Relaxed structures: AlSiP

In AlSiP, a fraction x of the Al atoms was replaced by Ga. Every composition used one cell of 18 atoms with 6 of these sites, and the atoms and the lattice relaxed.

AlSiP (Cm), relaxed in HSE06 (our DFT code):
{"group": "Cm", "cell": {"a": 6.675, "b": 3.854, "c": 9.809, "beta": 103.13}, "sites": [["Al", "2a", 0, 0, 0], ["Al", "2a", 0.4446, 0, 0.3335], ["P", "2a", 0.1398, 0, 0.4192], ["P", "2a", 0.3624, 0, 0.0869], ["Si", "2a", 0.2193, 0, 0.6582], ["Si", "2a", 0.4132, 0.5, 0.7399]]}

AlSiP (Cm), relaxed in PBEsol (our DFT code):
{"group": "Cm", "cell": {"a": 6.666, "b": 3.848, "c": 9.802, "beta": 103.13}, "sites": [["Al", "2a", 0, 0, 0.9999], ["Al", "2a", 0.4446, 0, 0.3335], ["P", "2a", 0.1399, 0, 0.4192], ["P", "2a", 0.3624, 0, 0.0868], ["Si", "2a", 0.2192, 0, 0.6584], ["Si", "2a", 0.4131, 0.5, 0.7401]]}

AlSiP (Cm), relaxed in BEEF-vdW (VASP):
{"group": "Cm", "cell": {"a": 6.707, "b": 3.872, "c": 9.86, "beta": 103.12}, "sites": [["Al", "2a", 0.4446, 0, 0.3335], ["Al", "2a", 0.5, 0.5, 0.9998], ["P", "2a", 0.1398, 0, 0.4193], ["P", "2a", 0.3624, 0, 0.0869], ["Si", "2a", 0.2193, 0, 0.6583], ["Si", "2a", 0.4132, 0.5, 0.7401]]}

AlSiP (Cm), relaxed in r2SCAN+D4 (our DFT code):
{"group": "Cm", "cell": {"a": 6.659, "b": 3.844, "c": 9.791, "beta": 103.12}, "sites": [["Al", "2a", 0, 0, 0], ["Al", "2a", 0.4446, 0, 0.3334], ["P", "2a", 0.1398, 0, 0.4191], ["P", "2a", 0.3624, 0, 0.0869], ["Si", "2a", 0.2193, 0, 0.6583], ["Si", "2a", 0.4132, 0.5, 0.7402]]}

Al5GaSi6P6 (Cm), relaxed in PBEsol (our DFT code):
{"group": "Cm", "cell": {"a": 6.661, "b": 11.537, "c": 9.785, "beta": 103.14}, "sites": [["Al", "2a", 0.0562, 0.5, 0.6668], ["Al", "4b", 0.055, 0.1665, 0.6667], ["Al", "4b", 0.4996, 0.1667, 0.9989], ["Ga", "2a", 0.0017, 0, 0.0049], ["P", "2a", 0.14, 0.5, 0.9137], ["P", "2a", 0.3601, 0.5, 0.58], ["P", "4b", 0.1366, 0.1656, 0.9136], ["P", "4b", 0.3599, 0.1665, 0.5808], ["Si", "2a", 0.087, 0, 0.2599], ["Si", "2a", 0.2798, 0.5, 0.3407], ["Si", "4b", 0.0865, 0.3333, 0.2589], ["Si", "4b", 0.281, 0.167, 0.3412]]}

Al5GaSi6P6 (Cm), relaxed in r2SCAN (our DFT code):
{"group": "Cm", "cell": {"a": 6.675, "b": 11.561, "c": 9.804, "beta": 103.14}, "sites": [["Al", "2a", 0.0562, 0.5, 0.6667], ["Al", "4b", 0.0551, 0.1665, 0.6667], ["Al", "4b", 0.4996, 0.1667, 0.9989], ["Ga", "2a", 0.0016, 0, 0.0047], ["P", "2a", 0.1394, 0.5, 0.9134], ["P", "2a", 0.3602, 0.5, 0.5803], ["P", "4b", 0.1369, 0.1659, 0.9134], ["P", "4b", 0.36, 0.1665, 0.5808], ["Si", "2a", 0.0869, 0, 0.2601], ["Si", "2a", 0.2798, 0.5, 0.341], ["Si", "4b", 0.0864, 0.3333, 0.259], ["Si", "4b", 0.2809, 0.167, 0.3413]]}

Al5GaSi6P6 (Cm), relaxed in BEEF-vdW (VASP):
{"group": "Cm", "cell": {"a": 6.707, "b": 11.618, "c": 9.854, "beta": 103.13}, "sites": [["Al", "2a", 0.0557, 0.5, 0.6664], ["Al", "4b", 0.0553, 0.1666, 0.6665], ["Al", "4b", 0.4997, 0.1667, 0.9992], ["Ga", "2a", 0.0012, 0, 0.0048], ["P", "2a", 0.1372, 0.5, 0.9128], ["P", "2a", 0.3603, 0.5, 0.5805], ["P", "4b", 0.1376, 0.1667, 0.9129], ["P", "4b", 0.3601, 0.1666, 0.5805], ["Si", "2a", 0.0873, 0, 0.2613], ["Si", "2a", 0.2798, 0.5, 0.3414], ["Si", "4b", 0.0866, 0.3334, 0.2591], ["Si", "4b", 0.2811, 0.1671, 0.3414]]}

Al5GaSi6P6 (Cm), relaxed in r2SCAN+D4 (our DFT code):
{"group": "Cm", "cell": {"a": 6.654, "b": 11.525, "c": 9.774, "beta": 103.13}, "sites": [["Al", "2a", 0.0562, 0.5, 0.6668], ["Al", "4b", 0.0551, 0.1665, 0.6667], ["Al", "4b", 0.4996, 0.1667, 0.9989], ["Ga", "2a", 0.0016, 0, 0.0048], ["P", "2a", 0.1395, 0.5, 0.9135], ["P", "2a", 0.3602, 0.5, 0.5803], ["P", "4b", 0.1368, 0.1658, 0.9134], ["P", "4b", 0.36, 0.1665, 0.5808], ["Si", "2a", 0.0869, 0, 0.26], ["Si", "2a", 0.2798, 0.5, 0.3409], ["Si", "4b", 0.0864, 0.3333, 0.2589], ["Si", "4b", 0.2809, 0.167, 0.3413]]}

AlGa2Si3P3 (Cm), relaxed in PBEsol (our DFT code):
{"group": "Cm", "cell": {"a": 6.648, "b": 11.516, "c": 9.747, "beta": 103.17}, "sites": [["Al", "2a", 0.3324, 0, 0.9978], ["Al", "2a", 0.388, 0.5, 0.6666], ["Ga", "4b", 0.3341, 0.3332, 0.003], ["Ga", "4b", 0.3892, 0.1669, 0.6667], ["P", "2a", 0.194, 0, 0.5809], ["P", "2a", 0.4689, 0.5, 0.9141], ["P", "4b", 0.1931, 0.3328, 0.5804], ["P", "4b", 0.4721, 0.1677, 0.9137], ["Si", "2a", 0.1149, 0, 0.3411], ["Si", "2a", 0.4201, 0, 0.2585], ["Si", "4b", 0.1136, 0.3334, 0.3409], ["Si", "4b", 0.4199, 0.3334, 0.2589]]}

AlGa2Si3P3 (Cm), relaxed in r2SCAN (our DFT code):
{"group": "Cm", "cell": {"a": 6.663, "b": 11.542, "c": 9.77, "beta": 103.16}, "sites": [["Al", "2a", 0.2785, 0.5, 0.3334], ["Al", "2a", 0.3343, 0, 0.0022], ["Ga", "4b", 0.2775, 0.1669, 0.3332], ["Ga", "4b", 0.3324, 0.3332, 0.997], ["P", "2a", 0.1973, 0.5, 0.0864], ["P", "2a", 0.473, 0, 0.4192], ["P", "4b", 0.1948, 0.1674, 0.0864], ["P", "4b", 0.4734, 0.333, 0.4196], ["Si", "2a", 0.0519, 0.5, 0.6588], ["Si", "2a", 0.2467, 0, 0.7415], ["Si", "4b", 0.0532, 0.1666, 0.659], ["Si", "4b", 0.2468, 0.3334, 0.7409]]}

AlGa2Si3P3 (Cm), relaxed in BEEF-vdW (VASP):
{"group": "Cm", "cell": {"a": 6.712, "b": 11.626, "c": 9.845, "beta": 103.14}, "sites": [["Al", "2a", 0.2784, 0.5, 0.334], ["Al", "2a", 0.3344, 0, 0.0014], ["Ga", "4b", 0.2779, 0.1668, 0.3334], ["Ga", "4b", 0.3322, 0.3335, 0.9965], ["P", "2a", 0.1959, 0.5, 0.0875], ["P", "2a", 0.4749, 0, 0.4205], ["P", "4b", 0.1956, 0.1666, 0.0859], ["P", "4b", 0.4731, 0.3339, 0.4205], ["Si", "2a", 0.0517, 0.5, 0.6589], ["Si", "2a", 0.2467, 0, 0.7414], ["Si", "4b", 0.053, 0.1664, 0.659], ["Si", "4b", 0.2461, 0.3334, 0.7396]]}

AlGa2Si3P3 (Cm), relaxed in r2SCAN+D4 (our DFT code):
{"group": "Cm", "cell": {"a": 6.64, "b": 11.502, "c": 9.738, "beta": 103.16}, "sites": [["Al", "2a", 0.3324, 0, 0.9979], ["Al", "2a", 0.3881, 0.5, 0.6667], ["Ga", "4b", 0.3342, 0.3332, 0.003], ["Ga", "4b", 0.3892, 0.1669, 0.6668], ["P", "2a", 0.1937, 0, 0.5808], ["P", "2a", 0.4693, 0.5, 0.9137], ["P", "4b", 0.1933, 0.333, 0.5804], ["P", "4b", 0.4719, 0.1675, 0.9136], ["Si", "2a", 0.1148, 0, 0.3411], ["Si", "2a", 0.42, 0, 0.2584], ["Si", "4b", 0.1135, 0.3334, 0.341], ["Si", "4b", 0.4198, 0.3334, 0.259]]}

AlGa5Si6P6 (Cm), relaxed in PBEsol (our DFT code):
{"group": "Cm", "cell": {"a": 6.643, "b": 11.505, "c": 9.73, "beta": 103.18}, "sites": [["Al", "2a", 0.3887, 0.5, 0.6667], ["Ga", "2a", 0.3344, 0, 0.002], ["Ga", "4b", 0.3339, 0.3333, 0.0019], ["Ga", "4b", 0.3886, 0.1666, 0.667], ["P", "2a", 0.1939, 0, 0.5802], ["P", "2a", 0.4716, 0.5, 0.9146], ["P", "4b", 0.1928, 0.3329, 0.5805], ["P", "4b", 0.4714, 0.1667, 0.9142], ["Si", "2a", 0.114, 0, 0.3402], ["Si", "2a", 0.42, 0, 0.2581], ["Si", "4b", 0.1136, 0.3331, 0.3406], ["Si", "4b", 0.4194, 0.3333, 0.2581]]}

AlGa5Si6P6 (Cm), relaxed in r2SCAN (our DFT code):
{"group": "Cm", "cell": {"a": 6.658, "b": 11.532, "c": 9.754, "beta": 103.17}, "sites": [["Al", "2a", 0.2779, 0.5, 0.3333], ["Ga", "2a", 0.3324, 0, 0.9979], ["Ga", "4b", 0.2779, 0.1666, 0.3331], ["Ga", "4b", 0.3327, 0.3333, 0.9979], ["P", "2a", 0.1953, 0.5, 0.086], ["P", "2a", 0.4731, 0, 0.4199], ["P", "4b", 0.1954, 0.1667, 0.086], ["P", "4b", 0.4737, 0.3331, 0.4196], ["Si", "2a", 0.0527, 0.5, 0.6596], ["Si", "2a", 0.2467, 0, 0.7417], ["Si", "4b", 0.0531, 0.1668, 0.6594], ["Si", "4b", 0.2472, 0.3333, 0.7417]]}

AlGa5Si6P6 (Cm), relaxed in BEEF-vdW (VASP):
{"group": "Cm", "cell": {"a": 6.713, "b": 11.627, "c": 9.837, "beta": 103.16}, "sites": [["Al", "2a", 0.2781, 0.5, 0.3342], ["Ga", "2a", 0.3332, 0, 0.9973], ["Ga", "4b", 0.278, 0.1667, 0.3333], ["Ga", "4b", 0.3324, 0.3336, 0.9974], ["P", "2a", 0.1961, 0.5, 0.0877], ["P", "2a", 0.4748, 0, 0.4207], ["P", "4b", 0.1955, 0.1667, 0.0859], ["P", "4b", 0.4732, 0.3339, 0.4207], ["Si", "2a", 0.0526, 0.5, 0.6592], ["Si", "2a", 0.2464, 0, 0.7404], ["Si", "4b", 0.0528, 0.1667, 0.6593], ["Si", "4b", 0.2464, 0.3334, 0.7404]]}

AlGa5Si6P6 (Cm), relaxed in r2SCAN+D4 (our DFT code):
{"group": "Cm", "cell": {"a": 6.635, "b": 11.491, "c": 9.721, "beta": 103.17}, "sites": [["Al", "2a", 0.2779, 0.5, 0.3332], ["Ga", "2a", 0.3324, 0, 0.9979], ["Ga", "4b", 0.2779, 0.1666, 0.333], ["Ga", "4b", 0.3327, 0.3333, 0.9979], ["P", "2a", 0.1952, 0.5, 0.0859], ["P", "2a", 0.473, 0, 0.4198], ["P", "4b", 0.1954, 0.1667, 0.086], ["P", "4b", 0.4737, 0.3331, 0.4196], ["Si", "2a", 0.0527, 0.5, 0.6597], ["Si", "2a", 0.2468, 0, 0.7418], ["Si", "4b", 0.0531, 0.1668, 0.6594], ["Si", "4b", 0.2473, 0.3333, 0.7418]]}

GaSiP (Cm), relaxed in HSE06 (our DFT code):
{"group": "Cm", "cell": {"a": 6.665, "b": 3.848, "c": 9.754, "beta": 103.18}, "sites": [["Ga", "2a", 0.0007, 0, 0.0018], ["Ga", "2a", 0.0553, 0.5, 0.6665], ["P", "2a", 0.138, 0.5, 0.9139], ["P", "2a", 0.3598, 0.5, 0.5801], ["Si", "2a", 0.0865, 0, 0.259], ["Si", "2a", 0.2804, 0.5, 0.3409]]}

GaSiP (Cm), relaxed in PBEsol (our DFT code):
{"group": "Cm", "cell": {"a": 6.639, "b": 3.833, "c": 9.718, "beta": 103.19}, "sites": [["Ga", "2a", 0.0007, 0, 0.0017], ["Ga", "2a", 0.0553, 0.5, 0.6667], ["P", "2a", 0.1381, 0.5, 0.9142], ["P", "2a", 0.3599, 0.5, 0.5807], ["Si", "2a", 0.0863, 0, 0.2582], ["Si", "2a", 0.2805, 0.5, 0.3407]]}

GaSiP (Cm), relaxed in r2SCAN (our DFT code):
{"group": "Cm", "cell": {"a": 6.655, "b": 3.842, "c": 9.743, "beta": 103.18}, "sites": [["Ga", "2a", 0.4446, 0, 0.3332], ["Ga", "2a", 0.4993, 0.5, 0.9982], ["P", "2a", 0.1401, 0, 0.4196], ["P", "2a", 0.362, 0, 0.0861], ["Si", "2a", 0.2196, 0, 0.6593], ["Si", "2a", 0.4137, 0.5, 0.7416]]}

GaSiP (Cm), relaxed in BEEF-vdW (VASP):
{"group": "Cm", "cell": {"a": 6.715, "b": 3.877, "c": 9.835, "beta": 103.17}, "sites": [["Ga", "2a", 0.0007, 0, 0.0026], ["Ga", "2a", 0.0551, 0.5, 0.6664], ["P", "2a", 0.1378, 0.5, 0.9138], ["P", "2a", 0.3594, 0.5, 0.579], ["Si", "2a", 0.087, 0, 0.2597], ["Si", "2a", 0.2806, 0.5, 0.3407]]}

GaSiP (Cm), relaxed in r2SCAN+D4 (our DFT code):
{"group": "Cm", "cell": {"a": 6.63, "b": 3.828, "c": 9.71, "beta": 103.18}, "sites": [["Ga", "2a", 0.4446, 0, 0.3332], ["Ga", "2a", 0.4993, 0.5, 0.9981], ["P", "2a", 0.1401, 0, 0.4195], ["P", "2a", 0.362, 0, 0.086], ["Si", "2a", 0.2196, 0, 0.6593], ["Si", "2a", 0.4137, 0.5, 0.7418]]}
